Relaxed structures: Bi6TeSe5

In Bi6TeSe5, one Se atom in 15 (site 4 of 5) was replaced by P, S or Cl. All runs used one cell of 36 atoms, in which the atoms and the lattice relaxed.

Bi6TeSe5 (P3m1), relaxed in PBE+D3(BJ) (VASP):
{"group": "P3m1", "cell": {"a": 4.248, "c": 22.866}, "sites": [["Bi", "1a", 0, 0, 0.1152], ["Bi", "1a", 0, 0, 0.8796], ["Bi", "1b", "1/3", "2/3", 0.2771], ["Bi", "1b", "1/3", "2/3", 0.5475], ["Bi", "1c", "2/3", "1/3", 0.4692], ["Bi", "1c", "2/3", "1/3", 0.7174], ["Se", "1a", 0, 0, 0.6493], ["Se", "1b", "1/3", "2/3", 0.0493], ["Se", "1b", "1/3", "2/3", 0.7967], ["Se", "1c", "2/3", "1/3", 0.1969], ["Se", "1c", "2/3", "1/3", 0.9453], ["Te", "1a", 0, 0, 0.3566]]}

P substituting for Se (site 4 of 5) in Bi6TeSe5 (P3m1), 1 in 15, spin-polarized, relaxed in PBE+D3(BJ) (VASP):
{"group": "P31m", "cell": {"a": 7.287, "c": 23.022}, "sites": [["Bi", "1a", 0, 0, 0.468], ["Bi", "1a", 0, 0, 0.7209], ["Bi", "2b", "1/3", "2/3", 0.4687], ["Bi", "2b", "1/3", "2/3", 0.7199], ["Bi", "3c", 0, 0.3159, 0.885], ["Bi", "3c", 0, 0.3341, 0.112], ["Bi", "3c", 0, 0.6669, 0.2751], ["Bi", "3c", 0, 0.6675, 0.5492], ["P", "1a", 0, 0, 0.9495], ["Se", "1a", 0, 0, 0.1948], ["Se", "2b", "1/3", "2/3", 0.1951], ["Se", "2b", "1/3", "2/3", 0.9478], ["Se", "3c", 0, 0.3357, 0.6494], ["Se", "3c", 0, 0.6688, 0.7964], ["Se", "3c", 0, 0.6691, 0.0454], ["Te", "3c", 0, 0.3333, 0.3554]]}

S substituting for Se (site 4 of 5) in Bi6TeSe5 (P3m1), 1 in 15, relaxed in PBE+D3(BJ) (VASP):
{"group": "P31m", "cell": {"a": 7.348, "c": 22.837}, "sites": [["Bi", "1a", 0, 0, 0.2816], ["Bi", "1a", 0, 0, 0.5305], ["Bi", "2b", "1/3", "2/3", 0.2817], ["Bi", "2b", "1/3", "2/3", 0.5308], ["Bi", "3c", 0, 0.3333, 0.7234], ["Bi", "3c", 0, 0.3336, 0.4522], ["Bi", "3c", 0, 0.6663, 0.8859], ["Bi", "3c", 0, 0.6713, 0.119], ["S", "1a", 0, 0, 0.0606], ["Se", "1a", 0, 0, 0.8039], ["Se", "2b", "1/3", "2/3", 0.0537], ["Se", "2b", "1/3", "2/3", 0.8036], ["Se", "3c", 0, 0.332, 0.9518], ["Se", "3c", 0, 0.3362, 0.2019], ["Se", "3c", 0, 0.6677, 0.35], ["Te", "3c", 0, 0.6666, 0.6437]]}

Cl substituting for Se (site 4 of 5) in Bi6TeSe5 (P3m1), 1 in 15, relaxed in PBE+D3(BJ) (VASP):
{"group": "P31m", "cell": {"a": 7.414, "c": 22.668}, "sites": [["Bi", "1a", 0, 0, 0.287], ["Bi", "1a", 0, 0, 0.5293], ["Bi", "2b", "1/3", "2/3", 0.2833], ["Bi", "2b", "1/3", "2/3", 0.5302], ["Bi", "3c", 0, 0.3333, 0.722], ["Bi", "3c", 0, 0.3343, 0.4524], ["Bi", "3c", 0, 0.6484, 0.1231], ["Bi", "3c", 0, 0.6668, 0.8841], ["Cl", "1a", 0, 0, 0.0625], ["Se", "1a", 0, 0, 0.8024], ["Se", "2b", "1/3", "2/3", 0.0551], ["Se", "2b", "1/3", "2/3", 0.8022], ["Se", "3c", 0, 0.333, 0.9497], ["Se", "3c", 0, 0.3379, 0.2013], ["Se", "3c", 0, 0.6664, 0.3508], ["Te", "3c", 0, 0.6666, 0.6424]]}
